Relaxed structures: RbCu2VS4

In RbCu2VS4, one Rb atom in 4 was replaced by K, Cs or Tl. All runs used one cell of 32 atoms, in which the atoms and the lattice relaxed.

RbCu2VS4 (Ama2), relaxed in HSE06:
{"group": "Ama2", "cell": {"a": 7.525, "b": 18.598, "c": 5.443}, "sites": [["Cu", "4a", 0, 0, 0.2645], ["Cu", "4b", 0.25, 0.3959, 0.2475], ["Rb", "4b", 0.25, 0.1823, 0.0052], ["S", "4b", 0.25, 0.3011, 0.519], ["S", "4b", 0.25, 0.4914, 0.5192], ["S", "8c", 0.0148, 0.3933, 0.9764], ["V", "4b", 0.25, 0.3942, 0.7479]]}

RbCu2VS4 (Ama2), relaxed in PBEsol:
{"group": "Ama2", "cell": {"a": 7.305, "b": 18.112, "c": 5.333}, "sites": [["Cu", "4a", 0, 0, 0.2636], ["Cu", "4b", 0.25, 0.395, 0.2479], ["Rb", "4b", 0.25, 0.1826, 0.0035], ["S", "4b", 0.25, 0.2971, 0.5105], ["S", "4b", 0.25, 0.4933, 0.5119], ["S", "8c", 0.0065, 0.3936, 0.985], ["V", "4b", 0.25, 0.3929, 0.7485]]}

RbCu2VS4 (Ama2), relaxed in r2SCAN:
{"group": "Ama2", "cell": {"a": 7.405, "b": 18.389, "c": 5.391}, "sites": [["Cu", "4a", 0, 0, 0.2645], ["Cu", "4b", 0.25, 0.3959, 0.2481], ["Rb", "4b", 0.25, 0.1827, 0.0018], ["S", "4b", 0.25, 0.2991, 0.5114], ["S", "4b", 0.25, 0.4927, 0.5154], ["S", "8c", 0.0095, 0.3942, 0.9831], ["V", "4b", 0.25, 0.3934, 0.7485]]}

RbCu2VS4 (Ama2), relaxed in r2SCAN+SOC:
{"group": "Ama2", "cell": {"a": 7.405, "b": 18.394, "c": 5.391}, "sites": [["Cu", "4a", 0, 0, 0.2645], ["Cu", "4b", 0.25, 0.396, 0.2481], ["Rb", "4b", 0.25, 0.1827, 0.0019], ["S", "4b", 0.25, 0.2991, 0.5113], ["S", "4b", 0.25, 0.4928, 0.5154], ["S", "8c", 0.0095, 0.3942, 0.9831], ["V", "4b", 0.25, 0.3934, 0.7485]]}

K substituting for Rb in RbCu2VS4 (Ama2), 1 in 4, relaxed in HSE06:
32
Lattice="-7.5154 -0.0188 -5.4398 7.5154 -0.0188 -5.4398 0 -9.2531 -2.7519" pbc="T T T"
Cu 0.001 -9.28 -12.201
S -0.115 -7.291 -11.053
Cu -1.878 -7.339 -9.574
V 1.879 -1.999 -9.523
S -3.868 -2.026 -8.288
S 0.108 -2.002 -8.282
S 3.65 -2.002 -8.282
S -1.874 -9.112 -8.092
S 5.632 -9.112 -8.092
Rb -5.637 -5.893 -8.143
K 1.879 -5.893 -8.077
S -1.854 -5.572 -8.102
S 5.611 -5.572 -8.102
V -1.869 -7.301 -6.852
V 5.627 -7.301 -6.852
Cu -3.759 -9.261 -6.762
Cu -5.637 -1.982 -6.808
Cu 1.879 -1.943 -6.811
S -3.643 -7.273 -5.614
S -0.101 -7.282 -5.604
S 3.859 -7.282 -5.604
Rb -1.89 -3.393 -5.431
Rb 5.648 -3.393 -5.431
S -5.637 -3.731 -5.304
S 1.879 -3.713 -5.346
S -5.637 -0.186 -5.348
S 1.879 -0.17 -5.333
Cu -1.88 -7.32 -4.134
V 1.879 -1.984 -4.093
Cu 0.001 -0.019 -3.996
Cu 3.757 -0.019 -3.996
S 0.111 -2.007 -2.848

K substituting for Rb in RbCu2VS4 (Ama2), 1 in 4, relaxed in PBEsol:
32
Lattice="-7.2914 -0.0098 -5.3298 7.2914 -0.0098 -5.3298 0 -9.0097 -2.6817" pbc="T T T"
Cu 0.002 -9.02 -11.942
S -0.047 -7.091 -10.764
Cu -1.822 -7.118 -9.36
V 1.823 -1.957 -9.329
S -3.692 -1.954 -8.075
S 0.043 -1.93 -8.07
S 3.603 -1.93 -8.07
S -1.819 -8.896 -7.951
S 5.465 -8.896 -7.951
Rb -5.469 -5.729 -7.985
S -1.799 -5.343 -7.962
S 5.445 -5.343 -7.962
K 1.823 -5.735 -7.946
V -1.815 -7.075 -6.692
V 5.461 -7.075 -6.692
Cu -5.469 -1.936 -6.669
Cu 1.823 -1.899 -6.673
Cu -3.647 -9.01 -6.612
S -3.598 -7.081 -5.435
S -0.038 -7.09 -5.426
S 3.684 -7.09 -5.426
S 1.823 -3.682 -5.288
Rb -1.83 -3.296 -5.324
Rb 5.475 -3.296 -5.324
S -5.469 -0.14 -5.277
S 1.823 -0.124 -5.263
S -5.469 -3.699 -5.245
Cu -1.824 -7.109 -4.03
V 1.823 -1.952 -4.009
Cu 0 -0.012 -3.918
Cu 3.645 -0.012 -3.918
S 0.046 -1.944 -2.745

K substituting for Rb in RbCu2VS4 (Ama2), 1 in 4, relaxed in r2SCAN:
32
Lattice="-7.3884 -0.0114 -5.3861 7.3884 -0.0114 -5.3861 0 -9.1532 -2.7126" pbc="T T T"
Cu 0.002 -9.164 -12.067
S -0.07 -7.215 -10.893
Cu -1.844 -7.252 -9.461
V 1.847 -1.979 -9.426
S -3.762 -1.978 -8.17
S 0.065 -1.949 -8.164
S 3.629 -1.949 -8.164
Rb -5.541 -5.818 -8.08
S -1.843 -9.029 -8.019
S 5.537 -9.029 -8.019
K 1.847 -5.836 -8.039
S -1.817 -5.469 -8.046
S 5.511 -5.469 -8.046
V -1.838 -7.199 -6.765
V 5.532 -7.199 -6.765
Cu -3.696 -9.153 -6.681
Cu -5.541 -1.953 -6.738
Cu 1.847 -1.91 -6.742
S -3.624 -7.204 -5.507
S -0.06 -7.216 -5.495
S 3.754 -7.216 -5.495
Rb -1.855 -3.352 -5.39
Rb 5.549 -3.352 -5.39
S -5.541 -3.722 -5.292
S 1.847 -3.703 -5.342
S -5.541 -0.154 -5.316
S 1.847 -0.137 -5.298
Cu -1.85 -7.24 -4.075
V 1.847 -1.975 -4.051
Cu 0 -0.014 -3.953
Cu 3.694 -0.014 -3.953
S 0.068 -1.966 -2.784

K substituting for Rb in RbCu2VS4 (Ama2), 1 in 4, relaxed in r2SCAN+SOC:
32
Lattice="-7.3888 -0.0114 -5.3864 7.3888 -0.0114 -5.3864 0 -9.1523 -2.7127" pbc="T T T"
Cu 0.002 -9.164 -12.068
S -0.07 -7.214 -10.894
Cu -1.844 -7.251 -9.462
V 1.847 -1.979 -9.426
S -3.763 -1.978 -8.171
S 0.065 -1.949 -8.165
S 3.629 -1.949 -8.165
Rb -5.542 -5.818 -8.081
S -1.843 -9.028 -8.019
S 5.537 -9.028 -8.019
K 1.847 -5.834 -8.038
S -1.816 -5.468 -8.046
S 5.511 -5.468 -8.046
V -1.837 -7.198 -6.766
V 5.532 -7.198 -6.766
Cu -3.696 -9.152 -6.682
Cu -5.542 -1.953 -6.739
Cu 1.847 -1.909 -6.742
S -3.624 -7.203 -5.507
S -0.06 -7.215 -5.496
S 3.754 -7.215 -5.496
Rb -1.855 -3.352 -5.391
Rb 5.55 -3.352 -5.391
S -5.542 -3.722 -5.292
S 1.847 -3.703 -5.342
S -5.542 -0.154 -5.317
S 1.847 -0.137 -5.298
Cu -1.85 -7.24 -4.075
V 1.847 -1.975 -4.052
Cu 0 -0.014 -3.953
Cu 3.694 -0.014 -3.953
S 0.068 -1.967 -2.784

Cs substituting for Rb in RbCu2VS4 (Ama2), 1 in 4, relaxed in HSE06:
32
Lattice="-7.5554 0.0181 -5.451 7.5554 0.0181 -5.451 0 -9.3736 -2.6944" pbc="T T T"
S -0.115 -7.372 -10.989
V 1.889 -1.935 -9.563
Cu -1.89 -7.419 -9.514
Cu -0.003 0.021 -9.457
S 0.12 -1.973 -8.316
S 3.657 -1.973 -8.316
S -3.895 -1.941 -8.307
Cs 1.889 -5.909 -8.16
Rb -5.667 -5.939 -8.128
S -1.893 -9.201 -8.038
S 5.671 -9.201 -8.038
S -1.921 -5.659 -8.029
S 5.699 -5.659 -8.029
V -1.9 -7.397 -6.787
V 5.677 -7.397 -6.787
Cu -5.667 -1.882 -6.835
Cu 1.889 -1.931 -6.831
Cu 0 -9.355 -6.715
Cu 3.778 -9.355 -6.715
S -3.663 -7.391 -5.538
S -0.128 -7.377 -5.548
S 3.906 -7.377 -5.548
S -5.667 -3.663 -5.389
Rb -1.879 -3.407 -5.4
Rb 5.657 -3.407 -5.4
S 1.889 -0.148 -5.351
S 1.889 -3.685 -5.333
S -5.667 -0.128 -5.332
Cu -1.888 -7.437 -4.063
V 1.889 -1.947 -4.097
Cu -3.775 0.003 -4.006
S 0.117 -1.959 -2.856

Cs substituting for Rb in RbCu2VS4 (Ama2), 1 in 4, relaxed in PBEsol:
32
Lattice="-7.3266 0.0099 -5.338 7.3266 0.0099 -5.338 0 -9.1373 -2.652" pbc="T T T"
S -0.048 -7.212 -10.73
V 1.832 -1.927 -9.36
Cu -1.833 -7.225 -9.33
Cu -0.004 0.003 -9.264
S -3.714 -1.894 -8.087
S 0.054 -1.932 -8.094
S 3.609 -1.932 -8.094
Rb -5.495 -5.796 -7.977
Cs 1.832 -5.766 -8.001
S -1.835 -9.01 -7.925
S 5.499 -9.01 -7.925
S -1.866 -5.452 -7.925
S 5.53 -5.452 -7.925
V -1.844 -7.193 -6.659
V 5.507 -7.193 -6.659
Cu -5.495 -1.861 -6.689
Cu 1.832 -1.908 -6.684
Cu 0 -9.122 -6.594
Cu 3.663 -9.122 -6.594
S -3.615 -7.221 -5.392
S -0.062 -7.2 -5.404
S 3.725 -7.2 -5.404
S -5.495 -3.65 -5.32
S 1.832 -3.668 -5.26
Rb -1.817 -3.324 -5.306
Rb 5.481 -3.324 -5.306
S -5.495 -0.102 -5.259
S 1.832 -0.117 -5.281
Cu -1.83 -7.235 -3.992
V 1.832 -1.924 -4.006
Cu -3.66 -0.007 -3.926
S 0.05 -1.904 -2.749

Cs substituting for Rb in RbCu2VS4 (Ama2), 1 in 4, relaxed in r2SCAN:
32
Lattice="-7.4317 0.0113 -5.3986 7.4317 0.0113 -5.3986 0 -9.2811 -2.6799" pbc="T T T"
S -0.073 -7.334 -10.858
V 1.858 -1.945 -9.467
Cu -1.861 -7.356 -9.432
Cu -0.004 0.005 -9.363
S 0.079 -1.952 -8.197
S 3.637 -1.952 -8.197
S -3.79 -1.909 -8.188
Rb -5.574 -5.89 -8.078
Cs 1.858 -5.846 -8.1
S -1.862 -9.141 -7.993
S 5.578 -9.141 -7.993
S -1.9 -5.576 -8.007
S 5.616 -5.576 -8.007
Cu -5.574 -1.864 -6.765
Cu 1.858 -1.921 -6.76
Cu 0 -9.264 -6.663
Cu 3.716 -9.264 -6.663
V -1.871 -7.315 -6.732
V 5.587 -7.315 -6.732
S -3.642 -7.346 -5.46
S -0.086 -7.325 -5.472
S 3.802 -7.325 -5.472
S -5.574 -3.663 -5.382
Rb -1.847 -3.378 -5.376
Rb 5.562 -3.378 -5.376
S 1.858 -3.686 -5.312
S -5.574 -0.11 -5.298
S 1.858 -0.13 -5.322
V 1.858 -1.943 -4.05
Cu -1.855 -7.367 -4.034
Cu -3.712 -0.007 -3.965
S 0.074 -1.92 -2.79

Cs substituting for Rb in RbCu2VS4 (Ama2), 1 in 4, relaxed in r2SCAN+SOC:
32
Lattice="-7.4317 0.0114 -5.3986 7.4317 0.0114 -5.3986 0 -9.2798 -2.6798" pbc="T T T"
S -0.073 -7.333 -10.858
V 1.858 -1.945 -9.467
Cu -1.862 -7.355 -9.432
Cu -0.004 0.004 -9.363
S 0.079 -1.952 -8.197
S 3.637 -1.952 -8.197
S -3.79 -1.908 -8.188
Rb -5.574 -5.889 -8.078
Cs 1.858 -5.844 -8.1
S -1.862 -9.139 -7.993
S 5.578 -9.139 -7.993
S -1.901 -5.575 -8.007
S 5.616 -5.575 -8.007
Cu -5.574 -1.864 -6.765
Cu 1.858 -1.921 -6.76
Cu 0 -9.263 -6.664
Cu 3.716 -9.263 -6.664
V -1.871 -7.314 -6.732
V 5.587 -7.314 -6.732
S -3.642 -7.345 -5.459
S -0.086 -7.323 -5.472
S 3.802 -7.323 -5.472
S -5.574 -3.663 -5.383
Rb -1.847 -3.378 -5.376
Rb 5.562 -3.378 -5.376
S 1.858 -3.686 -5.312
S -5.574 -0.11 -5.298
S 1.858 -0.13 -5.323
V 1.858 -1.943 -4.05
Cu -1.854 -7.366 -4.034
Cu -3.712 -0.007 -3.964
S 0.074 -1.92 -2.79

Tl substituting for Rb in RbCu2VS4 (Ama2), 1 in 4, relaxed in HSE06:
32
Lattice="-7.5061 -0.0291 -5.4422 7.5061 -0.0291 -5.4422 0 -9.2806 -2.7709" pbc="T T T"
Cu -0.001 -9.32 -12.238
S -0.123 -7.326 -11.101
Cu -1.866 -7.372 -9.605
V 1.877 -2.012 -9.538
S -3.862 -2.05 -8.301
S 0.105 -2.013 -8.296
S 3.648 -2.013 -8.296
S -1.866 -9.147 -8.125
S 5.62 -9.147 -8.125
Rb -5.63 -5.91 -8.138
S -1.808 -5.609 -8.131
S 5.561 -5.609 -8.131
Tl 1.877 -5.892 -7.811
V -1.856 -7.338 -6.885
V 5.609 -7.338 -6.885
Cu -3.752 -9.29 -6.796
Cu -5.63 -1.99 -6.819
Cu 1.877 -1.968 -6.824
S -3.631 -7.297 -5.658
S -0.088 -7.331 -5.623
S 3.841 -7.331 -5.623
S 1.877 -3.738 -5.353
Rb -1.924 -3.416 -5.446
Rb 5.677 -3.416 -5.446
S -5.63 -0.188 -5.363
S -5.63 -3.733 -5.31
S 1.877 -0.194 -5.347
Cu -1.888 -7.343 -4.163
V 1.877 -2.001 -4.102
Cu 0.003 -0.035 -4.009
Cu 3.75 -0.035 -4.009
S 0.109 -2.021 -2.859

Tl substituting for Rb in RbCu2VS4 (Ama2), 1 in 4, relaxed in PBEsol:
32
Lattice="-7.2701 -0.0213 -5.328 7.2701 -0.0213 -5.328 0 -9.0028 -2.7007" pbc="T T T"
Cu 0.002 -9.025 -11.971
S -0.048 -7.087 -10.808
Cu -1.8 -7.12 -9.384
V 1.818 -1.975 -9.329
S -3.677 -1.989 -8.078
S 0.037 -1.937 -8.072
S 3.598 -1.937 -8.072
S -1.807 -8.899 -7.977
S 5.442 -8.899 -7.977
Rb -5.453 -5.729 -7.99
S -1.714 -5.348 -7.988
S 5.349 -5.348 -7.988
Tl 1.818 -5.692 -7.761
V -1.794 -7.08 -6.717
V 5.429 -7.08 -6.717
Cu -5.453 -1.964 -6.67
Cu 1.818 -1.91 -6.676
Cu -3.637 -9.004 -6.643
S -3.587 -7.065 -5.48
S -0.025 -7.106 -5.437
S 3.66 -7.106 -5.437
S 1.818 -3.702 -5.299
Rb -1.845 -3.309 -5.339
Rb 5.48 -3.309 -5.339
S -5.453 -0.153 -5.292
S 1.818 -0.139 -5.263
S -5.453 -3.717 -5.227
Cu -1.835 -7.099 -4.056
V 1.818 -1.97 -4.014
Cu 0.001 -0.032 -3.915
Cu 3.634 -0.032 -3.915
S 0.042 -1.967 -2.75

Tl substituting for Rb in RbCu2VS4 (Ama2), 1 in 4, relaxed in r2SCAN:
32
Lattice="-7.3766 -0.0192 -5.3868 7.3766 -0.0192 -5.3868 0 -9.1571 -2.7264" pbc="T T T"
Cu 0.001 -9.181 -12.09
S -0.071 -7.227 -10.925
Cu -1.83 -7.261 -9.481
V 1.844 -1.994 -9.433
S -3.754 -1.995 -8.176
S 0.062 -1.96 -8.171
S 3.626 -1.96 -8.171
Rb -5.532 -5.826 -8.084
S -1.775 -5.48 -8.065
S 5.464 -5.48 -8.065
S -1.835 -9.039 -8.041
S 5.524 -9.039 -8.041
Tl 1.844 -5.793 -7.883
V -1.827 -7.212 -6.786
V 5.516 -7.212 -6.786
Cu -3.689 -9.162 -6.704
Cu -5.532 -1.964 -6.744
Cu 1.844 -1.926 -6.748
S -3.618 -7.207 -5.538
S -0.053 -7.234 -5.507
S 3.741 -7.234 -5.507
Rb -1.867 -3.364 -5.402
Rb 5.555 -3.364 -5.402
S -5.532 -3.73 -5.292
S 1.844 -3.719 -5.345
S -5.532 -0.162 -5.325
S 1.844 -0.152 -5.307
Cu -1.859 -7.242 -4.094
V 1.844 -1.985 -4.056
Cu 0.003 -0.024 -3.958
Cu 3.686 -0.024 -3.958
S 0.066 -1.976 -2.79

Tl substituting for Rb in RbCu2VS4 (Ama2), 1 in 4, relaxed in r2SCAN+SOC:
32
Lattice="-7.379 -0.0226 -5.3878 7.379 -0.0226 -5.3878 0 -9.1569 -2.7327" pbc="T T T"
Cu 0 -9.189 -12.098
S -0.074 -7.235 -10.932
Cu -1.835 -7.265 -9.491
V 1.845 -2.001 -9.436
S -3.757 -1.998 -8.18
S 0.063 -1.969 -8.174
S 3.627 -1.969 -8.174
S -1.837 -9.044 -8.051
S 5.527 -9.044 -8.051
Rb -5.534 -5.829 -8.08
S -1.784 -5.484 -8.075
S 5.474 -5.484 -8.075
Tl 1.845 -5.782 -7.831
V -1.829 -7.216 -6.796
V 5.519 -7.216 -6.796
Cu 1.845 -1.932 -6.751
Cu -3.689 -9.166 -6.71
Cu -5.534 -1.965 -6.746
S -3.615 -7.213 -5.544
S -0.051 -7.234 -5.52
S 3.74 -7.234 -5.52
Rb -1.87 -3.369 -5.407
Rb 5.56 -3.369 -5.407
S -5.534 -3.732 -5.295
S 1.845 -3.723 -5.344
S -5.534 -0.164 -5.325
S 1.845 -0.155 -5.312
Cu -1.854 -7.242 -4.103
V 1.845 -1.985 -4.058
Cu 0.003 -0.025 -3.965
Cu 3.686 -0.025 -3.965
S 0.067 -1.975 -2.792
